Crystal record: C16H8F2N2Se2 (P21/c)

C16H8F2N2Se2 was modelled from C16H8F2N2O2 (P21/c) by replacing O by Se.

Method
The geometry is from rVV10 (420 eV cutoff) under symmetry constraints.

Computing times, on virtual CPUs of a shared AMD EPYC server
Method | k-points | One run
rVV10 | 4×6×3 | 2.4 min on 2 CPUs
HSE06+D3(BJ) | 4×6×3 | 2.5 min on 16 CPUs
One run is the wall time to compute the 60-atom cell from scratch, at fixed geometry with those k-points, plus any analysis of its bands, orbitals and charges, which differs between methods.

The cell's proportions changed by 25% as it relaxed. The formation energy's elemental references include diamond-cubic C. The density of states is a broadened average over interpolated bands, and can be 20% or more from the value at the Fermi level itself.

Structure
The crystal is monoclinic, P21/c (No. 14), with a = 9.024 Å, b = 5.661 Å, c = 13.981 Å, β = 104.7°. Its sites are H 4e (0.366, 0.358, 0.3452), 4e (0.227, 0.567, 0.1587), 4e (0.067, 0.862, 0.0461), 4e (0.165, 0.970, 0.2902); C 4e (0.446, 0.092, 0.0011), 4e (0.403, 0.204, 0.0814), 4e (0.292, 0.383, 0.0391), 4e (0.216, 0.559, 0.0794), 4e (0.127, 0.724, 0.0167), 4e (0.888, 0.292, 0.0854), 4e (0.820, 0.464, 0.1301), 4e (0.272, 0.126, 0.4347); N 4e (0.361, 0.307, 0.4144); Se 4e (0.475, 0.152, 0.2191); F 4e (0.023, 0.625, 0.3545).

Properties
Property | rVV10
Formation energy (eV/atom) | −0.132
Volume per atom (Å³) | 11.51
Density of states within 0.4 eV of E_F (states/eV per atom) | 0.09

It has no band gap in rVV10, and the states at the Fermi level are mainly C p and Se p. r2SCAN+D3(BJ) in a DFT program has no result, as it relaxes the crystal to another structure.